CoPtCu (P4/nmm)

The starting structure is a calculated one from the Alexandria database (agm005693009).

We optimised the atoms and lattice with plane-wave r2SCAN in our DFT code, keeping the symmetry. We then ran PBEsol+SOC (VASP) on the result. For comparison we relaxed it with the hybrid HSE06 (our DFT code) and PBEsol (our DFT code).

Computing times, on virtual CPUs of a shared AMD EPYC server
Method | k-points | One run
r2SCAN (our DFT code) | 13×13×4 | 84 s on 1 CPU
r2SCAN (VASP) | 13×13×4 | not given
PBEsol (our DFT code) | 13×13×4 | 65 s on 1 CPU
PBEsol+SOC (VASP) | 13×13×4 | not given
r2SCAN (our DFT code, second run) | 13×13×4 | 98 s on 2 CPUs
r2SCAN-L (VASP) | 13×13×4 | not given
HSE06 (our DFT code) | 11×11×3 | 73 s on 8 CPUs
One run is the wall time to compute the 6-atom cell from scratch, at fixed geometry with those k-points, plus any analysis of its bands, orbitals and charges, which differs between methods.

r2SCAN tends to overstate a metal's moments. HSE06 tends to make a metal's bands too wide and its moments too large, so a GGA is often nearer to measurement. The density of states is a broadened average over interpolated bands, and can be 20% or more from the value at the Fermi level itself. Bulk CoPtCu was computed with parallel spins. At its relaxed geometry under PBEsol, the lower of two antiparallel starts ends within 15 meV per magnetic atom, so the true order is left open.

The crystal is tetragonal (P4/nmm). Its primitive cell in POSCAR format:
CoPtCu
1.0
2.6938 0 0
0 2.6938 0
0 0 10.4615
Co Cu Pt
2 2 2
Direct
0.5 0 0.0753
0 0.5 0.9247
0.5 0 0.4231
0 0.5 0.5769
0.5 0 0.7526
0 0.5 0.2474

At 0 K, r2SCAN finds no imaginary vibration at the zone centre, though HSE06 finds it unstable against strain.

Property | r2SCAN | HSE06 | PBEsol | PBEsol+SOC
Formation energy (eV/atom) | −0.099 | −0.207 | −0.061 | n/a
Spin moment per atom (μB) | 0.73 | 0.76 | 0.64 | 0.65
Volume per atom (Å³) | 12.65 | 13.15 | 12.39 | n/a
Bulk modulus (GPa) | n/a | n/a | 224 | n/a
Density of states at E_F (states/eV per atom) | 0.57 | 0.36 | 0.74 | 0.79
Shear modulus (GPa) | n/a | n/a | 94 | n/a
Debye temperature from elasticity (K) | n/a | n/a | 370 | n/a
Highest phonon at Γ (cm⁻¹) | 258 | 274 | 263 | n/a

It has no band gap in r2SCAN, and the states at the Fermi level are mainly Co d and Pt d. It has none in HSE06 either. The force field EAM disagrees on the shear modulus, giving 52 GPa. The hybrid HISS in our DFT code has no result, as it relaxes the parent to another structure.